Relaxed structures: CuPS3

A uniaxial stress strained CuPS3 along [001]. Positive strain is tensile. The atoms and the rest of the lattice relaxed, so that the only stress is the imposed one.

CuPS3 (P42/mnm), relaxed in r2SCAN+D4:
{"group": "P4_2/mnm", "cell": {"a": 5.23, "c": 14.928}, "sites": [["Cu", "4d", 0, 0.5, 0.25], ["P", "4e", 0, 0, 0.0951], ["S", "4f", 0.2127, 0.2127, 0], ["S", "8j", 0.2374, 0.7626, 0.1619]]}

CuPS3 (P42/mnm), +1.2% uniaxial strain along [001], relaxed in r2SCAN:
{"group": "P4_2/mnm", "cell": {"a": 5.285, "c": 15.08}, "sites": [["Cu", "4d", 0, 0.5, 0.25], ["P", "4e", 0, 0, 0.0952], ["S", "4f", 0.2096, 0.2096, 0], ["S", "8j", 0.2337, 0.7663, 0.1629]]}

CuPS3 (P42/mnm), +1.2% uniaxial strain along [001], relaxed in PBEsol:
{"group": "P4_2/mnm", "cell": {"a": 5.218, "c": 14.966}, "sites": [["Cu", "4d", 0, 0.5, 0.25], ["P", "4e", 0, 0, 0.0953], ["S", "4f", 0.2135, 0.2135, 0], ["S", "8j", 0.2388, 0.7612, 0.163]]}

CuPS3 (P42/mnm), +1.2% uniaxial strain along [001], relaxed in r2SCAN+D4:
{"group": "P4_2/mnm", "cell": {"a": 5.197, "c": 15.107}, "sites": [["Cu", "4d", 0, 0.5, 0.25], ["P", "4e", 0, 0, 0.0946], ["S", "4f", 0.2133, 0.2133, 0], ["S", "8j", 0.2382, 0.7619, 0.1615]]}

CuPS3 (P42/mnm), +2.4% uniaxial strain along [001], relaxed in r2SCAN:
{"group": "P4_2/mnm", "cell": {"a": 5.251, "c": 15.259}, "sites": [["Cu", "4d", 0, 0.5, 0.25], ["P", "4e", 0, 0, 0.0947], ["S", "4f", 0.2102, 0.2102, 0], ["S", "8j", 0.2346, 0.7654, 0.1624]]}

CuPS3 (P42/mnm), +2.4% uniaxial strain along [001], relaxed in PBEsol:
{"group": "P4_2/mnm", "cell": {"a": 5.185, "c": 15.143}, "sites": [["Cu", "4d", 0, 0.5, 0.25], ["P", "4e", 0, 0, 0.0948], ["S", "4f", 0.2141, 0.2141, 0], ["S", "8j", 0.2396, 0.7604, 0.1625]]}

CuPS3 (P42/mnm), +2.4% uniaxial strain along [001], relaxed in r2SCAN+D4:
{"group": "P4_2/mnm", "cell": {"a": 5.165, "c": 15.286}, "sites": [["Cu", "4d", 0, 0.5, 0.25], ["P", "4e", 0, 0, 0.0941], ["S", "4f", 0.2139, 0.2139, 0], ["S", "8j", 0.2389, 0.7611, 0.161]]}

CuPS3 (P42/mnm), +3.6% uniaxial strain along [001], relaxed in r2SCAN:
{"group": "P4_2/mnm", "cell": {"a": 5.218, "c": 15.438}, "sites": [["Cu", "4d", 0, 0.5, 0.25], ["P", "4e", 0, 0, 0.0942], ["S", "4f", 0.2109, 0.2109, 0], ["S", "8j", 0.2354, 0.7646, 0.1619]]}

CuPS3 (P42/mnm), +3.6% uniaxial strain along [001], relaxed in PBEsol:
{"group": "P4_2/mnm", "cell": {"a": 5.152, "c": 15.321}, "sites": [["Cu", "4d", 0, 0.5, 0.25], ["P", "4e", 0, 0, 0.0943], ["S", "4f", 0.2148, 0.2148, 0], ["S", "8j", 0.2404, 0.7596, 0.1621]]}

CuPS3 (P42/mnm), +3.6% uniaxial strain along [001], relaxed in r2SCAN+D4:
{"group": "P4_2/mnm", "cell": {"a": 5.134, "c": 15.465}, "sites": [["Cu", "4d", 0, 0.5, 0.25], ["P", "4e", 0, 0, 0.0936], ["S", "4f", 0.2145, 0.2145, 0], ["S", "8j", 0.2396, 0.7604, 0.1606]]}

CuPS3 (P42/mnm), +3.6% uniaxial strain along [001], other dimensions held, relaxed in r2SCAN:
{"group": "P4_2/mnm", "cell": {"a": 5.319, "c": 15.438}, "sites": [["Cu", "4d", 0, 0.5, 0.25], ["P", "4e", 0, 0, 0.0948], ["S", "4f", 0.2066, 0.2066, 0], ["S", "8j", 0.2303, 0.7697, 0.1634]]}

CuPS3 (P42/mnm), +3.6% uniaxial strain along [001], other dimensions held, relaxed in PBEsol:
{"group": "P4_2/mnm", "cell": {"a": 5.252, "c": 15.321}, "sites": [["Cu", "4d", 0, 0.5, 0.25], ["P", "4e", 0, 0, 0.095], ["S", "4f", 0.2102, 0.2102, 0], ["S", "8j", 0.235, 0.765, 0.1639]]}

CuPS3 (P42/mnm), +3.6% uniaxial strain along [001], other dimensions held, relaxed in r2SCAN+D4:
{"group": "P4_2/mnm", "cell": {"a": 5.23, "c": 15.465}, "sites": [["Cu", "4d", 0, 0.5, 0.25], ["P", "4e", 0, 0, 0.0942], ["S", "4f", 0.2103, 0.2103, 0], ["S", "8j", 0.2346, 0.7654, 0.1621]]}
